Relaxed structures: AlB5N6

In AlB5N6, every N atom was replaced by P, As or Sb. Each began in the structure of AlB5N6, and the atoms and the lattice relaxed within its symmetry.

AlB5P6 (P-6m2), unstable to distortion according to a learned potential, relaxed in PBE+D3(BJ):
{"group": "P-6m2", "cell": {"a": 3.357, "c": 20.78}, "sites": [["Al", "1b", 0, 0, 0.5], ["B", "1a", 0, 0, 0], ["B", "2g", 0, 0, 0.1673], ["B", "2g", 0, 0, 0.3351], ["P", "1d", "1/3", "2/3", 0.5], ["P", "1e", "2/3", "1/3", 0], ["P", "2h", "1/3", "2/3", 0.1675], ["P", "2i", "2/3", "1/3", 0.3356]]}

AlB5As6 (P-6m2), unstable to distortion according to a learned potential, relaxed in PBE+D3(BJ):
{"group": "P-6m2", "cell": {"a": 3.518, "c": 21.312}, "sites": [["Al", "1b", 0, 0, 0.5], ["As", "1d", "1/3", "2/3", 0.5], ["As", "1e", "2/3", "1/3", 0], ["As", "2h", "1/3", "2/3", 0.1679], ["As", "2i", "2/3", "1/3", 0.3357], ["B", "1a", 0, 0, 0], ["B", "2g", 0, 0, 0.1683], ["B", "2g", 0, 0, 0.3352]]}
